Relaxed structures: NiCuZn2

Films of NiCuZn2 with (110) faces were cut to different thicknesses. Each has the bulk's composition, and bare surfaces. Indices refer to the conventional cell of the ordered crystal (Pmmm). On the tetragonal axes of the simpler crystal in which Ni and Cu aren't told apart, (110) is of the type {101}. The in-plane lattice was held at the bulk's, and all atoms relaxed.

The (110) surface of NiCuZn2 (Pmmm), 8.3 Å film, relaxed in PBEsol:
16
Lattice="5.292 0 0 0 4.3068 0 0 0 19.2556" pbc="T T F"
Zn 1.353 0.579 6.352
Zn 3.939 0.579 6.352
Cu 0 2.737 6.554
Ni 2.646 2.732 6.645
Cu 0 1.1 8.531
Ni 2.646 1.086 8.523
Zn 1.352 3.277 8.638
Zn 3.94 3.277 8.638
Zn 1.352 1.564 10.618
Zn 3.94 1.564 10.618
Cu 0 3.741 10.725
Ni 2.646 3.756 10.732
Ni 2.646 2.11 12.61
Cu 0 2.104 12.702
Zn 1.353 4.262 12.903
Zn 3.939 4.262 12.903

The (110) surface of NiCuZn2 (Pmmm), 10.4 Å film, relaxed in PBEsol:
20
Lattice="5.292 0 0 0 4.3068 0 0 0 21.3408" pbc="T T F"
Zn 1.349 0.534 6.391
Zn 3.943 0.534 6.391
Cu 0 2.688 6.547
Ni 2.646 2.679 6.636
Cu 0 1.09 8.572
Ni 2.646 1.073 8.563
Zn 1.349 3.254 8.609
Zn 3.943 3.254 8.609
Zn 1.362 1.613 10.67
Zn 3.93 1.613 10.67
Cu 0 3.766 10.67
Ni 2.646 3.766 10.67
Zn 1.349 4.279 12.732
Zn 3.943 4.279 12.732
Cu 0 2.135 12.768
Ni 2.646 2.152 12.778
Ni 2.646 0.547 14.704
Cu 0 0.537 14.793
Zn 1.349 2.692 14.95
Zn 3.943 2.692 14.95
